Crystal record: Mg10AlBi (C2)

Mg10AlBi was built from Mg10GaBi (C2; itself made from Au5Sn by substitution) by replacing Ga by Al.

Method
GPAW relaxed the cell in PBE, with GPAW's PBE PAW data sets, plane waves to 550 eV, Gaussian smearing of 0.1 eV. A copy was also relaxed with the machine-learned potential SevenNet-0 and PBE+D3(BJ) (VASP).

Computing times, on virtual CPUs of a shared server
Method | k-points | One run
PBE (GPAW) | 6×6×3 | 2.2 min on 6 CPUs
PBE+D3(BJ) (VASP) | 6×6×3 | not given
SCAN (VASP) | 6×6×3 | not given
SevenNet-0 | n/a | under 1 s on 1 CPU
One run is the wall time to compute the 12-atom cell from scratch, at fixed geometry with those k-points, plus any analysis of its bands, orbitals and charges, which differs between methods.

The density of states is a broadened average over interpolated bands, and can be 20% or more from the value at the Fermi level itself. A review of the runs doubts the density of states from PBE (GPAW), PBE+D3(BJ) (VASP) and SCAN (VASP), as the k-mesh, or the interpolation on it, may be too coarse.

Structure
The crystal is monoclinic (C2). Its primitive cell in POSCAR format:
Mg10AlBi
1.0
5.4245 -2.7393 -0.0208
5.4245 2.7393 -0.0208
-2.7148 0 9.2708
Mg Al Bi
10 1 1
Direct
0.999 0.9991 0.6782
0.921 0.5923 0.757
0.4107 0.0884 0.5845
0.421 0.078 0.9188
0.5047 0.5006 0.8427
0.4994 0.4953 0.1573
0.4077 0.079 0.243
0.922 0.579 0.0812
0.9116 0.5893 0.4155
0.0009 0.001 0.3218
0.0018 0.9982 0
0.5001 0.4999 0.5

Stability
At 0 K, SevenNet-0 finds no imaginary vibration in a supercell of 48 atoms.

Properties
Method | Formation energy (eV/atom) | Volume per atom (Å³) | Bulk modulus (GPa) | Density of states within 0.4 eV of E_F (states/eV per atom)
PBE | −0.009 | 22.93 | n/a | 0.44
SevenNet-0 | −0.013 | 22.99 | 39 | n/a
PBE+D3(BJ) | −0.012 | 21.76 | n/a | 0.43

It has no band gap in PBE, and the states at the Fermi level are mainly Mg s and Mg p.